Computed properties of Cu2B2Te3S (C2)

Cu2B2Te3S was derived from CuGaS2 (I-42d) by replacing 75% of the S by Te in an ordered pattern, then replacing Ga by B.

Method
The geometry is from PBEsol (our DFT code, 420 eV cutoff) under symmetry constraints. Values from the hybrid HSE06 (our DFT code) and the machine-learned potential PET-OMat-S follow a separate relaxation.

Computing times, on virtual CPUs of a shared AMD EPYC server
Method | k-points | One run
PBEsol (our DFT code) | 9×9×9 | 3.2 min on 1 CPU
HSE06 (our DFT code) | 9×9×9 | 94 s on 16 CPUs
HSE06 (VASP) | 5×5×5 | not given
PET-OMat-S | n/a | under 1 s on 1 CPU
One run is the wall time to compute the 8-atom cell from scratch, at fixed geometry with those k-points, plus any analysis of its bands, orbitals and charges, which differs between methods.

Spin-orbit coupling is left out of the properties listed below, though the crystal holds Te. The formation energy's elemental references include the S8 molecule.

Structure
data_Cu2B2Te3S
_symmetry_space_group_name_H-M 'C2'
_symmetry_Int_Tables_number 5
_cell_length_a 11.369
_cell_length_b 5.549
_cell_length_c 5.379
_cell_angle_alpha 90
_cell_angle_beta 116.25
_cell_angle_gamma 90
loop_
_atom_site_label
_atom_site_fract_x
_atom_site_fract_y
_atom_site_fract_z
Te1 0.2502 0.13 0.721
S1 0 0.5783 0.5
Te2 0 0.1734 0
Cu1 0.3898 0.3473 0.1644
B1 0.1163 0.3968 0.3936

Cu has 1 S at 2.25 and 3 Te at 2.50 to 2.57 Å; B has 1 S at 1.94 and 3 Te at 2.28 to 2.30 Å.

Stability
At 0 K, PBEsol finds no imaginary vibration at the zone centre. In PBEsol it is unstable against its elements.

Properties
Property | PBEsol | HSE06 | PET-OMat-S
Band gap (eV) | 0.76 | 1.63 | n/a
Formation energy (eV/atom) | 0.044 | −0.051 | 0.055
Volume per atom (Å³) | 19.02 | 19.58 | 19.74
Bulk modulus (GPa) | n/a | n/a | 77
Harmonic-mean electron mass (m_e) | n/a | 0.375 | n/a
Harmonic-mean hole mass (m_e) | n/a | 0.24 | n/a
Highest TO phonon at Γ (cm⁻¹) | 596 | n/a | 568

In PBEsol the gap is direct; the valence edge is mainly Te p and Cu d.